Trigonal TaNb3VN5 from first principles

The starting structure is that of NbN (P-6m2), with 1/5 of the Nb replaced by V and 1/5 of the Nb replaced by Ta in one ordered arrangement.

We optimised the atoms and lattice with plane-wave PBEsol in our DFT code, keeping the symmetry. We then ran the hybrid HSE06 (our DFT code) on the result. For comparison we relaxed it with the machine-learned potential PET-OMat-S.

Computing times, on virtual CPUs of a shared AMD EPYC server
Method | k-points | One run
PBEsol (our DFT code) | 12×12×2 | 33 s on 1 CPU
r2SCAN (our DFT code) | 12×12×2 | 47 s on 1 CPU
TM (VASP) | 12×12×2 | not given
HSE06 (our DFT code) | 11×11×2 | 49 s on 4 CPUs
PET-OMat-S | n/a | under 1 s on 1 CPU
One run is the wall time to compute the 10-atom cell from scratch, at fixed geometry with those k-points, plus any analysis of its bands, orbitals and charges, which differs between methods.

HSE06 tends to make a metal's bands too wide and its moments too large, so a GGA is often nearer to measurement. The density of states is a broadened average over interpolated bands, and can be 20% or more from the value at the Fermi level itself.

The crystal is trigonal (P3m1). Its primitive cell in POSCAR format:
TaNb3VN5
1.0
2.8985 0 0
-1.4492 2.5102 0
0 0 14.0655
N V Nb Ta
5 1 3 1
Direct
0.6667 0.3333 0
0.6667 0.3333 0.204
0.6667 0.3333 0.4085
0.6667 0.3333 0.5921
0.6667 0.3333 0.7954
0 0 0.4997
0 0 0.1022
0 0 0.3064
0 0 0.8981
0 0 0.6935

Property | Method and value
Formation energy (eV/atom) | PBEsol gives −1.302, PET-OMat-S gives −1.137
Volume per atom (Å³) | PBEsol gives 10.23, PET-OMat-S gives 10.62
Bulk modulus (GPa) | PBEsol gives 342, PET-OMat-S gives 319
Density of states at E_F (states/eV per atom) | PBEsol gives 0.13, HSE06 gives 0.03
Shear modulus (GPa) | PBEsol gives 233, PET-OMat-S gives 209
Debye temperature from elasticity (K) | PBEsol gives 755, PET-OMat-S gives 719
Highest phonon at Γ (cm⁻¹) | PBEsol gives 632, PET-OMat-S gives 658

It has no band gap in PBEsol, and the states at the Fermi level are mainly Nb d and V d. It has none in HSE06 either.

At 0 K, PBEsol finds no imaginary vibration in a supercell of 500 atoms.